Relaxed structures: MgZnO2

Hydrostatic pressure was applied to MgZnO2. The atoms and the lattice relaxed at each pressure.

MgZnO2 (P4/mmm), relaxed in PBEsol+D3 (GPAW):
{"group": "P4/mmm", "cell": {"a": 2.985, "c": 4.212}, "sites": [["Mg", "1d", 0.5, 0.5, 0.5], ["O", "1b", 0, 0, 0.5], ["O", "1c", 0.5, 0.5, 0], ["Zn", "1a", 0, 0, 0]]}

MgZnO2 (P4/mmm), at 5 GPa, relaxed in PBEsol+D3 (GPAW):
{"group": "P4/mmm", "cell": {"a": 2.959, "c": 4.175}, "sites": [["Mg", "1d", 0.5, 0.5, 0.5], ["O", "1b", 0, 0, 0.5], ["O", "1c", 0.5, 0.5, 0], ["Zn", "1a", 0, 0, 0]]}

MgZnO2 (P4/mmm), at 5 GPa, relaxed in LDA (SIESTA):
{"group": "P4/mmm", "cell": {"a": 2.949, "c": 4.161}, "sites": [["Mg", "1d", 0.5, 0.5, 0.5], ["O", "1b", 0, 0, 0.5], ["O", "1c", 0.5, 0.5, 0], ["Zn", "1a", 0, 0, 0]]}

MgZnO2 (P4/mmm), at 10 GPa, relaxed in PBEsol+D3 (GPAW):
{"group": "P4/mmm", "cell": {"a": 2.935, "c": 4.143}, "sites": [["Mg", "1d", 0.5, 0.5, 0.5], ["O", "1b", 0, 0, 0.5], ["O", "1c", 0.5, 0.5, 0], ["Zn", "1a", 0, 0, 0]]}

MgZnO2 (P4/mmm), at 10 GPa, relaxed in LDA (SIESTA):
{"group": "P4/mmm", "cell": {"a": 2.926, "c": 4.13}, "sites": [["Mg", "1d", 0.5, 0.5, 0.5], ["O", "1b", 0, 0, 0.5], ["O", "1c", 0.5, 0.5, 0], ["Zn", "1a", 0, 0, 0]]}

MgZnO2 (P4/mmm), at 15 GPa, relaxed in PBEsol+D3 (GPAW):
{"group": "P4/mmm", "cell": {"a": 2.914, "c": 4.114}, "sites": [["Mg", "1d", 0.5, 0.5, 0.5], ["O", "1b", 0, 0, 0.5], ["O", "1c", 0.5, 0.5, 0], ["Zn", "1a", 0, 0, 0]]}

MgZnO2 (P4/mmm), at 15 GPa, relaxed in LDA (SIESTA):
{"group": "P4/mmm", "cell": {"a": 2.906, "c": 4.104}, "sites": [["Mg", "1d", 0.5, 0.5, 0.5], ["O", "1b", 0, 0, 0.5], ["O", "1c", 0.5, 0.5, 0], ["Zn", "1a", 0, 0, 0]]}
